Relaxed structures: IrSi

Films of IrSi with (010) faces were cut to different thicknesses. Each has the bulk's composition, and bare surfaces. The in-plane lattice was held at the bulk's, and all atoms relaxed.

The (010) surface of IrSi (P21/c), 6.8 Å film, relaxed in r2SCAN:
12
Lattice="4.6044 -0.0111 0 -2.2913 5.2887 0 0 0 18.5447" pbc="T T F"
Ir 1.137 0.726 6.729
Si 0.089 2.89 6.736
Si 3.444 0.118 7.167
Ir 2.417 3.293 7.44
Si -1.157 5.083 8.835
Ir -0.102 2.015 8.99
Ir 1.054 4.654 9.555
Si 2.291 2.434 9.71
Ir 1.261 0.654 11.105
Si -0.004 2.768 11.378
Si 3.536 0.24 11.808
Ir 2.293 3.365 11.816

The (010) surface of IrSi (P21/c), 6.8 Å film, relaxed in PBEsol:
12
Lattice="4.5928 0.0003 0 -2.2726 5.205 0 0 0 18.5447" pbc="T T F"
Ir 1.139 0.697 6.728
Si 0.068 2.875 6.701
Si 3.435 0.167 7.181
Ir 2.386 3.22 7.43
Si -1.12 4.957 8.838
Ir -0.062 2.016 8.976
Ir 1.098 4.618 9.569
Si 2.313 2.354 9.706
Ir 1.226 0.618 11.115
Si 0.002 2.769 11.363
Si 3.501 0.272 11.844
Ir 2.299 3.299 11.817

The (010) surface of IrSi (P21/c), 11.4 Å film, relaxed in r2SCAN:
20
Lattice="4.6044 -0.0111 0 -2.2913 5.2887 0 0 0 23.0977" pbc="T T F"
Ir 1.186 0.717 6.722
Si 0.09 2.924 6.696
Si 3.465 0.164 7.298
Ir 2.398 3.311 7.435
Si -1.136 5.034 8.823
Ir -0.133 1.943 8.882
Si 2.309 2.42 9.732
Ir 1.068 4.594 9.729
Ir 1.238 0.69 11.061
Si -0.03 2.885 11.103
Si 3.418 0.235 11.994
Ir 2.395 3.328 12.037
Ir -0.089 1.955 13.369
Si -1.139 5.07 13.366
Ir 1.023 4.582 14.216
Si 2.312 2.384 14.275
Ir 1.241 0.672 15.662
Si 0.017 2.814 15.8
Si 3.538 0.274 16.402
Ir 2.343 3.355 16.376

The (010) surface of IrSi (P21/c), 11.4 Å film, relaxed in PBEsol:
20
Lattice="4.5928 0.0003 0 -2.2726 5.205 0 0 0 23.0977" pbc="T T F"
Ir 1.182 0.688 6.72
Si 0.071 2.916 6.657
Si 3.454 0.209 7.29
Ir 2.372 3.24 7.411
Si -1.107 4.91 8.82
Ir -0.101 1.952 8.876
Si 2.31 2.35 9.714
Ir 1.107 4.554 9.711
Ir 1.218 0.645 11.068
Si -0.019 2.878 11.111
Si 3.414 0.276 11.986
Ir 2.378 3.248 12.03
Ir -0.053 1.952 13.386
Si -1.123 4.952 13.384
Ir 1.059 4.554 14.221
Si 2.326 2.308 14.277
Ir 1.212 0.637 15.686
Si 0.021 2.811 15.807
Si 3.504 0.313 16.441
Ir 2.342 3.29 16.378

The (010) surface of IrSi (P21/c), 15.9 Å film, relaxed in r2SCAN:
28
Lattice="4.6044 -0.0111 0 -2.2913 5.2887 0 0 0 27.6507" pbc="T T F"
Ir 1.181 0.714 6.728
Si 0.091 2.915 6.707
Si 3.463 0.156 7.301
Ir 2.401 3.305 7.447
Si -1.131 5.031 8.828
Ir -0.134 1.932 8.895
Si 2.31 2.425 9.746
Ir 1.075 4.596 9.734
Ir 1.273 0.691 11.061
Si -0.048 2.896 11.088
Si 3.425 0.214 12.031
Ir 2.375 3.351 12.062
Ir -0.101 1.943 13.306
Si -1.099 5.068 13.339
Si 2.349 2.418 14.312
Ir 1.055 4.582 14.345
Ir 1.218 0.712 15.589
Si -0.023 2.864 15.62
Si 3.4 0.246 16.563
Ir 2.43 3.33 16.59
Ir -0.081 1.957 17.916
Si -1.138 5.075 17.905
Si 2.317 2.381 18.823
Ir 1.023 4.57 18.755
Ir 1.244 0.666 20.204
Si 0.015 2.806 20.35
Si 3.538 0.265 20.944
Ir 2.337 3.353 20.922

The (010) surface of IrSi (P21/c), 15.9 Å film, relaxed in PBEsol:
28
Lattice="4.5928 0.0003 0 -2.2726 5.205 0 0 0 27.6507" pbc="T T F"
Ir 1.177 0.687 6.715
Si 0.073 2.907 6.661
Si 3.452 0.201 7.283
Ir 2.376 3.236 7.416
Si -1.104 4.913 8.816
Ir -0.102 1.938 8.881
Si 2.311 2.356 9.717
Ir 1.11 4.556 9.71
Ir 1.253 0.651 11.065
Si -0.039 2.888 11.087
Si 3.423 0.253 12.011
Ir 2.36 3.273 12.041
Ir -0.075 1.942 13.323
Si -1.085 4.952 13.348
Si 2.347 2.349 14.302
Ir 1.085 4.545 14.328
Ir 1.199 0.67 15.61
Si -0.009 2.855 15.64
Si 3.394 0.286 16.564
Ir 2.413 3.254 16.585
Ir -0.05 1.953 17.941
Si -1.122 4.958 17.934
Si 2.328 2.311 18.835
Ir 1.058 4.541 18.77
Ir 1.216 0.634 20.234
Si 0.019 2.804 20.367
Ir 2.337 3.29 20.936
Si 3.505 0.305 20.99

The (010) surface of IrSi (P21/c), 20.5 Å film, relaxed in r2SCAN:
36
Lattice="4.6044 -0.0111 0 -2.2913 5.2887 0 0 0 32.2036" pbc="T T F"
Ir 1.181 0.713 6.736
Si 0.09 2.913 6.715
Si 3.464 0.156 7.306
Ir 2.4 3.304 7.455
Si -1.131 5.03 8.836
Ir -0.133 1.93 8.904
Ir 1.075 4.596 9.744
Si 2.31 2.424 9.751
Ir 1.271 0.694 11.072
Si -0.046 2.892 11.095
Si 3.425 0.21 12.036
Ir 2.378 3.342 12.071
Ir -0.104 1.936 13.322
Si -1.095 5.064 13.342
Si 2.347 2.424 14.325
Ir 1.063 4.583 14.351
Ir 1.251 0.711 15.588
Si -0.04 2.868 15.606
Si 3.408 0.218 16.598
Ir 2.407 3.35 16.615
Ir -0.093 1.944 17.853
Si -1.101 5.074 17.879
Si 2.353 2.415 18.861
Ir 1.053 4.574 18.882
Ir 1.222 0.704 20.133
Si -0.023 2.859 20.168
Si 3.402 0.242 21.108
Ir 2.428 3.333 21.132
Ir -0.082 1.958 22.459
Si -1.138 5.074 22.452
Ir 1.023 4.568 23.3
Si 2.317 2.381 23.368
Ir 1.244 0.666 24.749
Si 0.017 2.806 24.898
Si 3.538 0.263 25.489
Ir 2.338 3.352 25.468

The (010) surface of IrSi (P21/c), 20.5 Å film, relaxed in PBEsol:
36
Lattice="4.5928 0.0003 0 -2.2726 5.205 0 0 0 32.2036" pbc="T T F"
Ir 1.176 0.687 6.714
Si 0.072 2.906 6.66
Si 3.452 0.202 7.279
Ir 2.376 3.237 7.416
Si -1.105 4.914 8.815
Ir -0.102 1.936 8.881
Si 2.31 2.356 9.714
Ir 1.108 4.557 9.711
Ir 1.251 0.655 11.068
Si -0.038 2.885 11.086
Si 3.424 0.249 12.007
Ir 2.362 3.266 12.042
Ir -0.079 1.934 13.33
Si -1.081 4.949 13.343
Si 2.345 2.356 14.305
Ir 1.092 4.545 14.327
Ir 1.232 0.672 15.604
Si -0.029 2.858 15.617
Si 3.404 0.256 16.586
Ir 2.392 3.275 16.599
Ir -0.068 1.942 17.877
Si -1.088 4.958 17.899
Si 2.352 2.347 18.861
Ir 1.082 4.537 18.874
Ir 1.202 0.663 20.162
Si -0.009 2.851 20.196
Si 3.395 0.282 21.118
Ir 2.411 3.257 21.135
Ir -0.052 1.954 22.493
Si -1.122 4.958 22.49
Ir 1.058 4.539 23.323
Si 2.327 2.312 23.388
Ir 1.215 0.635 24.787
Si 0.019 2.804 24.925
Si 3.505 0.303 25.544
Ir 2.336 3.29 25.489
